Crystal record: Hf3TaSe4Te4 (Cm)

The starting structure is that of HfSe2 (P-3m1), with 1/2 of the Se replaced by Te and 1/4 of the Hf replaced by Ta in one ordered arrangement.

How was it computed?
The geometry is from r2SCAN+D3(BJ) (VASP, 450 eV cutoff) under symmetry constraints. Values from rev-vdW-DF2 (VASP) follow a separate relaxation.

Computing times, on virtual CPUs of a shared Intel Xeon server
Method | k-points | One run
r2SCAN+D3(BJ) (VASP) | 8×8×8 | 3.3 min on 16 CPUs
rev-vdW-DF2 (VASP) | 8×8×8 | 2.6 min on 16 CPUs
MS1 (VASP) | 8×8×8 | 6.2 min on 12 CPUs
One run is the wall time to compute the 12-atom cell from scratch, at fixed geometry with those k-points, plus any analysis of its bands, orbitals and charges, which differs between methods.

The density of states is a broadened average over interpolated bands, and can be 20% or more from the value at the Fermi level itself.

What does the calculation predict?
Method | Formation energy (eV/atom) | Volume per atom (Å³) | Density of states within 0.4 eV of E_F (states/eV per atom)
r2SCAN+D3(BJ) | −1.094 | 27.17 | 0.32
rev-vdW-DF2 | −0.931 | 26.66 | 0.36

It has no band gap in r2SCAN+D3(BJ), and the states at the Fermi level are mainly Ta d and Hf d.

Where are the atoms?
data_Hf3TaSe4Te4
_symmetry_space_group_name_H-M 'Cm'
_symmetry_Int_Tables_number 8
_cell_length_a 14.614
_cell_length_b 3.781
_cell_length_c 13.096
_cell_angle_alpha 90
_cell_angle_beta 115.67
_cell_angle_gamma 90
loop_
_atom_site_label
_atom_site_fract_x
_atom_site_fract_y
_atom_site_fract_z
Se1 0.1148 0 0.7203
Se2 0.6159 0 0.4723
Se3 0.3795 0 0.5208
Se4 0.3883 0 0.0349
Te1 0.861 0 0.7697
Te2 0.1392 0 0.2422
Te3 0.8646 0 0.2629
Te4 0.6369 0 0.9783
Hf1 0.0011 0 0.0051
Hf2 0.4968 0 0.7413
Hf3 0.9996 0 0.4996
Ta1 0.5023 0 0.2526